Relaxed structures: Mo2Se3Te

Sheets with different numbers of (001) layers were taken from layered Mo2Se3Te, stacked as in the bulk. Indices refer to the conventional cell of the ordered crystal (Pm). Each sheet stands free in vacuum, and its atoms and in-plane lattice relaxed.

Mo2Se3Te (Pm), relaxed in r2SCAN+rVV10:
{"group": "Pm", "cell": {"a": 6.1, "b": 3.321, "c": 6.68, "beta": 90.22}, "sites": [["Mo", "1a", 0.9995, 0, 0.0012], ["Mo", "1b", 0.6312, 0.5, 0.0266], ["Se", "1a", 0.7313, 0, 0.2898], ["Se", "1b", 0.2404, 0.5, 0.2098], ["Se", "1b", 0.896, 0.5, 0.7392], ["Te", "1a", 0.3826, 0, 0.769]]}

A sheet of Mo2Se3Te (Pm), 1 layer, relaxed in r2SCAN+D3(BJ):
6
Lattice="3.3098 0 0 0 6.0786 0 0 0 16.7298" pbc="T T F"
Se 1.655 5.437 6.514
Te 0 2.338 6.726
Mo 0 6.075 8.269
Mo 1.655 3.838 8.451
Se 1.655 1.455 9.668
Se 0 4.447 10.218

A sheet of Mo2Se3Te (Pm), 1 layer, relaxed in rVV10:
6
Lattice="3.3534 0 0 0 6.1691 0 0 0 16.7298" pbc="T T F"
Se 1.677 5.513 6.478
Te 0 2.374 6.698
Mo 0 6.164 8.267
Mo 1.677 3.896 8.455
Se 1.677 1.478 9.695
Se 0 4.516 10.254

A sheet of Mo2Se3Te (Pm), 1 layer, relaxed in r2SCAN+rVV10:
6
Lattice="3.3091 0 0 0 6.0794 0 0 0 16.7298" pbc="T T F"
Se 1.655 5.437 6.513
Te 0 2.338 6.727
Mo 0 6.075 8.269
Mo 1.655 3.839 8.451
Se 1.655 1.456 9.668
Se 0 4.449 10.219

A sheet of Mo2Se3Te (Pm), 2 layers, relaxed in r2SCAN+D3(BJ):
12
Lattice="3.3122 0 0 0 6.0841 0 0 0 23.3417" pbc="T T F"
Se 1.656 5.457 6.489
Te 0 2.355 6.696
Mo 0 0.013 8.242
Mo 1.656 3.855 8.421
Se 1.656 1.472 9.642
Se 0 4.463 10.177
Se 1.656 5.425 13.164
Te 0 2.3 13.364
Mo 0 6.047 14.914
Mo 1.656 3.806 15.088
Se 1.656 1.426 16.311
Se 0 4.411 16.856

A sheet of Mo2Se3Te (Pm), 2 layers, relaxed in rVV10:
12
Lattice="3.3621 0 0 0 6.1826 0 0 0 23.3417" pbc="T T F"
Se 1.681 5.514 6.441
Te 0 2.369 6.656
Mo 0 6.168 8.227
Mo 1.681 3.891 8.411
Se 1.681 1.469 9.653
Se 0 4.51 10.198
Se 1.681 5.539 13.144
Te 0 2.364 13.352
Mo 0 6.17 14.926
Mo 1.681 3.897 15.103
Se 1.681 1.477 16.349
Se 0 4.511 16.903

A sheet of Mo2Se3Te (Pm), 2 layers, relaxed in r2SCAN+rVV10:
12
Lattice="3.3133 0 0 0 6.0873 0 0 0 23.3417" pbc="T T F"
Se 1.657 5.455 6.457
Te 0 2.352 6.667
Mo 0 0.008 8.211
Mo 1.657 3.853 8.391
Se 1.657 1.468 9.612
Se 0 4.463 10.15
Se 1.657 5.43 13.192
Te 0 2.305 13.394
Mo 0 6.053 14.944
Mo 1.657 3.813 15.119
Se 1.657 1.431 16.341
Se 0 4.419 16.887

A sheet of Mo2Se3Te (Pm), 3 layers, relaxed in r2SCAN+D3(BJ):
18
Lattice="3.3138 0 0 0 6.0882 0 0 0 29.9536" pbc="T T F"
Se 1.657 5.433 6.471
Te 0 2.329 6.679
Mo 0 6.074 8.224
Mo 1.657 3.83 8.403
Se 1.657 1.445 9.622
Se 0 4.44 10.158
Se 1.657 5.443 13.141
Te 0 2.315 13.338
Mo 0 6.067 14.891
Mo 1.657 3.822 15.059
Se 1.657 1.439 16.284
Se 0 4.426 16.816
Se 1.657 5.439 19.793
Te 0 2.309 19.995
Mo 0 6.06 21.542
Mo 1.657 3.819 21.716
Se 1.657 1.437 22.938
Se 0 4.423 23.483

A sheet of Mo2Se3Te (Pm), 3 layers, relaxed in rVV10:
18
Lattice="3.3661 0 0 0 6.1914 0 0 0 29.9536" pbc="T T F"
Se 1.683 5.485 6.424
Te 0 2.335 6.64
Mo 0 6.139 8.209
Mo 1.683 3.86 8.393
Se 1.683 1.434 9.632
Se 0 4.48 10.178
Se 1.683 5.535 13.109
Te 0 2.354 13.312
Mo 0 6.168 14.892
Mo 1.683 3.888 15.062
Se 1.683 1.464 16.309
Se 0 4.5 16.85
Se 1.683 5.568 19.772
Te 0 2.385 19.985
Mo 0 0.006 21.554
Mo 1.683 3.923 21.73
Se 1.683 1.498 22.974
Se 0 4.535 23.529

A sheet of Mo2Se3Te (Pm), 3 layers, relaxed in r2SCAN+rVV10:
18
Lattice="3.3156 0 0 0 6.0913 0 0 0 29.9536" pbc="T T F"
Se 1.658 5.454 6.419
Te 0 2.349 6.629
Mo 0 0.003 8.172
Mo 1.658 3.851 8.351
Se 1.658 1.464 9.571
Se 0 4.461 10.109
Se 1.658 5.444 13.138
Te 0 2.318 13.335
Mo 0 6.07 14.89
Mo 1.658 3.825 15.06
Se 1.658 1.44 16.285
Se 0 4.429 16.82
Se 1.658 5.421 19.842
Te 0 2.293 20.046
Mo 0 6.044 21.594
Mo 1.658 3.803 21.768
Se 1.658 1.418 22.989
Se 0 4.408 23.536
